Computed properties of MnGeS3 (R3)

MnGeS3 was built from MnGeO3 (R3c; itself made from Fe2O3 by substitution) by replacing O by S.

Method
We optimised the atoms and lattice with plane-wave PBE in VASP, keeping the symmetry.

Computing times, on virtual CPUs of a shared server
Method | k-points | One run
PBE (VASP) | 7×7×7 | 2.8 min on 8 CPUs
One run is the wall time to compute the 10-atom cell from scratch, at fixed geometry with those k-points, plus any analysis of its bands, orbitals and charges, which differs between methods.

To within 0.02 Å, the relaxed crystal has the higher symmetry R3c. In a test of crystals so near a higher symmetry, about one in twenty had stopped over 1 meV per atom short of its minimum. The density of states is a broadened average over interpolated bands, and can be 20% or more from the value at the Fermi level itself. The formation energy's elemental references include antiferromagnetic fcc Mn and the S8 molecule. Bulk MnGeS3 was computed with one antiparallel order, which can lower its symmetry. At its relaxed geometry under PBE, the parallel order ends about 40 meV per magnetic atom lower, so the moment, gap and stability given are not the ground state's.

Structure
The crystal is trigonal, R3 (No. 146, hexagonal axes), with a = 6.142 Å, c = 16.311 Å. Its sites are S 9b (0.3156, 0.0343, 0.2519), 9b (0.6315, 0.0171, 0.0851); Mn 3a (0, 0, 0.3486), 3a (0, 0, 0.8488); Ge 3a (0, 0, 0.1456), 3a (0, 0, 0.6459).

Properties
Property | PBE
Formation energy (eV/atom) | −0.322
Spin moment per atom (μB) | 0.01
Volume per atom (Å³) | 17.76
Density of states at E_F (states/eV per atom) | 0.57

It has no band gap in PBE, and the states at the Fermi level are mainly Mn d and S p.